Monoclinic Ba4Mg2BiAsSb2 from first principles

This crystal was modelled from Ba2HgAsSb (P21/m) by replacing 50% of the As by Bi in an ordered pattern, then replacing Hg by Mg.

How was it computed?
Structure relaxed by r2SCAN in our DFT code. Also run on that structure: r2SCAN+rVV10+SOC (our DFT code). Relaxed separately: the hybrid HSE06 (our DFT code) and PBEsol (our DFT code).

Computing times, on virtual CPUs of a shared AMD EPYC server
Method | k-points | One run
r2SCAN (our DFT code) | 4×6×4 | 2.9 min on 1 CPU
PBEsol (our DFT code) | 4×6×4 | 1.9 min on 1 CPU
MS0 (VASP) | 4×6×4 | not given
r2SCAN+rVV10+SOC (our DFT code) | 4×6×4 | 3.3 min on 6 CPUs
HSE06 (our DFT code) | 4×6×4 | 3.2 min on 6 CPUs
One run is the wall time to compute the 10-atom cell from scratch, at fixed geometry with those k-points, plus any analysis of its bands, orbitals and charges, which differs between methods.

Where are the atoms?
data_Ba4Mg2BiAsSb2
_symmetry_space_group_name_H-M 'Pm'
_symmetry_Int_Tables_number 6
_cell_length_a 8.846
_cell_length_b 4.897
_cell_length_c 8.956
_cell_angle_alpha 90
_cell_angle_beta 106.65
_cell_angle_gamma 90
loop_
_atom_site_label
_atom_site_fract_x
_atom_site_fract_y
_atom_site_fract_z
Bi1 0.7654 0.5 0.7309
As1 0.1672 0 0.245
Sb1 0.6195 0.5 0.2188
Sb2 0.3213 0 0.794
Ba1 0.3605 0.5 0.4714
Ba2 0.8881 0 0.5071
Ba3 0.1457 0.5 0.9787
Ba4 0.7976 0 0.0245
Mg1 0.5074 0.5 0.878
Mg2 0.4272 0 0.1518

What does the calculation predict?
Property | r2SCAN | HSE06 | PBEsol | r2SCAN+rVV10+SOC
Band gap (eV) | 0.88 | 1.10 | 0.52 | 0.62
Formation energy (eV/atom) | −1.093 | −1.047 | −0.904 | n/a
Volume per atom (Å³) | 37.17 | 37.01 | 35.41 | n/a
Harmonic-mean electron mass (m_e) | 0.444 | 0.414 | n/a | n/a
Harmonic-mean hole mass (m_e) | 0.83 | 0.77 | n/a | n/a
Highest TO phonon at Γ (cm⁻¹) | 261 | n/a | 261 | n/a

In r2SCAN the gap is indirect; the valence edge is mainly Bi p.

What is known of its stability?
At 0 K, r2SCAN finds no imaginary vibration at the zone centre.